Crystal record: NbW2Ge6 (C222)

NbW2Ge6 was derived from NbW2Al6 (C222; itself made from WAl2 by substitution) by replacing Al by Ge.

Method
PBEsol: plane-wave DFT, gave the structure
PET-MAD-S 1.6: machine-learned potential, relaxed for itself

Computing times, on virtual CPUs of a shared Intel Xeon (Granite Rapids) server
Method | k-points | One run
PBEsol | 7×7×5 | 1.9 min on 1 CPU
r2SCAN | 7×7×5 | 76 s on 1 CPU
PET-MAD-S 1.6 | n/a | under 1 s on 1 CPU
One run is the wall time to compute the 9-atom cell from scratch, at fixed geometry with those k-points, plus any analysis of its bands, orbitals and charges, which differs between methods.

The density of states is a broadened average over interpolated bands, and can be 20% or more from the value at the Fermi level itself.

Structure
The crystal is orthorhombic (C222). Its primitive cell in POSCAR format:
NbW2Ge6
1.0
2.4353 -4.1922 0
2.4353 4.1922 0
0 0 6.7074
Ge Nb W
6 1 2
Direct
0.1653 0.8347 0.5
0.3311 0.1652 0.1654
0.8348 0.6689 0.8346
0.8347 0.1653 0.5
0.6689 0.8348 0.1654
0.1652 0.3311 0.8346
0.5 0.5 0.5
0.5 0 0.8346
0 0.5 0.1654

Properties
Property | PBEsol | PET-MAD-S 1.6
Formation energy (eV/atom) | −0.123 | 0.005
Volume per atom (Å³) | 15.22 | 15.31
Bulk modulus (GPa) | n/a | 159
Density of states at E_F (states/eV per atom) | 0.34 | n/a

It has no band gap in PBEsol, and the states at the Fermi level are mainly W d and Nb d.

Stability
At 0 K, PET-MAD-S 1.6 finds no imaginary vibration in a supercell of 72 atoms.